Nd3FeP2 (Pnma)

The starting structure is that of Sm3NiSi2 (Pnma), with Sm replaced by Nd, Ni replaced by Fe, and Si replaced by P.

VASP relaxed the atoms and the lattice in PBE, with PBE PAW potentials (P, Fe_pv, Nd_3), a 520 eV cutoff, Gaussian smearing of 0.1 eV and 2×7×3 k-points along the computed cell's own vectors. The spins are collinear and spin–orbit coupling is left out, so no moment has an orbital part. An atom's moment is the part within a sphere round it, so the atoms' moments needn't add up to the cell's. In a test, such moments on V to Ni lay typically 0.2 to 0.4 μB from measured ordered moments. In a test, a search of spin orders like the one below ended with antiparallel spins for three in four known antiferromagnets, and with parallel ones for seven in eight ferromagnets.

Computing times, on virtual CPUs of a shared server
Method | k-points | Work | Runs | Total CPU time
PBE (VASP) | 2×7×3 | 1 cell of 24 atoms, relaxed | 9 | 12 h
A total includes any relaxation, mostly from another method's geometry, and further runs for band edges, spin states, other properties or references, whose cells and meshes can differ.

The 4f electrons of Nd are frozen in the core, as in Nd³⁺, so no computed moment includes theirs. By Hund's rules the free ion has 3.27 μB, from spin and orbit together, and a crystal's field can lower that. The PBE formation energy is against the pure elements, each relaxed by the same method, and has no fitted corrections. In a test on known compounds, such values lay typically 0.05 eV per atom from measured enthalpies, and over 0.18 in one case of ten. It doesn't show whether the crystal is stable against other compounds.

The crystal is orthorhombic (Pnma). Its 24-atom cell in fractional coordinates:
a, b, c = 11.398, 4.098, 11.471 Å; α, β, γ = 90°, 90°, 90°
P 0.2965 0.25 0.4891
P 0.4625 0.25 0.8157
P 0.9625 0.25 0.6843
P 0.2035 0.75 0.9891
P 0.7035 0.75 0.5109
P 0.7965 0.25 0.0109
P 0.5375 0.75 0.1843
P 0.0375 0.75 0.3157
Fe 0.6323 0.25 0.1424
Fe 0.3677 0.75 0.8576
Fe 0.1323 0.25 0.3576
Fe 0.8677 0.75 0.6424
Nd 0.5629 0.25 0.3794
Nd 0.1143 0.75 0.5617
Nd 0.796 0.75 0.198
Nd 0.704 0.25 0.698
Nd 0.4371 0.75 0.6206
Nd 0.9371 0.75 0.8794
Nd 0.204 0.25 0.802
Nd 0.8857 0.25 0.4383
Nd 0.296 0.75 0.302
Nd 0.0629 0.25 0.1206
Nd 0.6143 0.75 0.9383
Nd 0.3857 0.25 0.0617

Spin moments in μB, without the 4f electrons of Nd, in the same order of atoms:
PBE: −0.01 −0.01 0.01 −0.01 0.01 0.01 0.01 −0.01 1.08 −1.08 −1.08 1.08 −0.06 0.02 −0.06 −0.06 0.06 −0.06 0.06 −0.02 0.06 0.06 −0.02 0.02

Property | Method and value
Net spin moment of the 24-atom cell, without the 4f electrons of Nd | PBE gives 0.00 μB
Formation energy | PBE gives −0.951 eV/atom
Volume | PBE gives 22.32 Å³ per atom

In PBE the state given has antiparallel spins that cancel, and no gap or one of under 0.1 eV. Its spins started with sizes of 3 μB on Fe. The crystal was first relaxed from a start with parallel spins, and two other patterns of signs were then tried at that geometry. The lower lay 5 meV per atom of Fe below the first state, so it was relaxed in its turn and is the one given. The first had no atom with a moment of 0.1 μB or more, with a net moment of 0.08 μB for this cell. So small a difference leaves the true order open. The relaxation kept the symmetry of the atoms and their starting spins. Any distortions of under 0.02 Å were then averaged out.